Orthorhombic InSb3S6 from first principles

The starting structure is a calculated one from the Alexandria database (agm003575824).

We optimised the atoms and lattice with plane-wave HSE06+D3 in VASP, keeping the symmetry. We then ran r2SCAN (VASP) on the result. For comparison we relaxed it with r2SCAN+D3(BJ) (our DFT code) and the machine-learned potential PET-OMat-S+D3(BJ).

Computing times, on virtual CPUs of a shared AMD EPYC server
Method | k-points | One run
HSE06+D3 (VASP) | 2×2×2 | not given
r2SCAN+D3(BJ) (our DFT code) | 3×3×3 | 1.8 min on 1 CPU
r2SCAN (VASP) | 3×3×3 | not given
TASK (VASP) | 3×3×3 | not given
sX-LDA (VASP) | 2×2×2 | not given
PET-OMat-S+D3(BJ) | n/a | under 1 s on 1 CPU
One run is the wall time to compute the 20-atom cell from scratch, at fixed geometry with those k-points, plus any analysis of its bands, orbitals and charges, which differs between methods. Semilocal runs correct the energies, forces and stresses of HSE06+D3 (VASP) for a coarse k-mesh, and a single run's time leaves them out.

Spin-orbit coupling is left out of the properties listed below, though the crystal holds Sb. The formation energy's elemental references include the S8 molecule. HSE06+D3 (VASP): In tests on layered crystals, this functional mostly had a layer's own lattice within 1%, but put the layers 2 to 3% too far apart. The HSE06+D3 k-mesh is coarse, which can put its gap about 0.1 eV off.

Band gap (eV): HSE06+D3 gives 2.07, r2SCAN+D3(BJ) gives 1.63, r2SCAN gives 1.65
Formation energy (eV/atom): r2SCAN+D3(BJ) gives −0.404, PET-OMat-S+D3(BJ) gives −0.363
Volume per atom (Å³): HSE06+D3 gives 26.52, r2SCAN+D3(BJ) gives 26.10, PET-OMat-S+D3(BJ) gives 24.21
Highest TO phonon at Γ (cm⁻¹): PET-OMat-S+D3(BJ) gives 337

In HSE06+D3 the gap is nearly direct.

At 0 K, rVV10 in our DFT code finds almost no stiffness against one strain.

data_InSb3S6
_symmetry_space_group_name_H-M 'Cmc21'
_symmetry_Int_Tables_number 36
_cell_length_a 11.193
_cell_length_b 14.102
_cell_length_c 6.72
_cell_angle_alpha 90
_cell_angle_beta 90
_cell_angle_gamma 90
loop_
_atom_site_label
_atom_site_fract_x
_atom_site_fract_y
_atom_site_fract_z
S1 0 0.0587 0.8429
S2 0 0.2263 0.358
S3 0.1585 0.462 0.3075
S4 0.3234 0.227 0.3087
In1 0 0.2207 0.999
Sb1 0 0.6144 0.0146
Sb2 0.3169 0.3795 0.1253

In has 4 S at 2.41 to 2.51 Å; Sb has 3 S at 2.45 to 2.66 Å.